Relaxed structures: Ti2CGe

A uniaxial stress strained Ti2CGe along [0001]. Positive strain is tensile. The atoms and the rest of the lattice relaxed, so that the only stress is the imposed one.

Ti2CGe (P63/mmc), -2.25% uniaxial strain along [0001], relaxed in PBEsol (GPAW):
{"group": "P6_3/mmc", "cell": {"a": 3.074, "c": 12.602}, "sites": [["C", "2a", 0, 0, 0], ["Ge", "2d", "1/3", "2/3", 0.75], ["Ti", "4f", "1/3", "2/3", 0.09]]}

Ti2CGe (P63/mmc), -2.25% uniaxial strain along [0001], other dimensions held, relaxed in PBEsol (GPAW):
{"group": "P6_3/mmc", "cell": {"a": 3.055, "c": 12.602}, "sites": [["C", "2a", 0, 0, 0], ["Ge", "2d", "1/3", "2/3", 0.75], ["Ti", "4f", "1/3", "2/3", 0.0902]]}
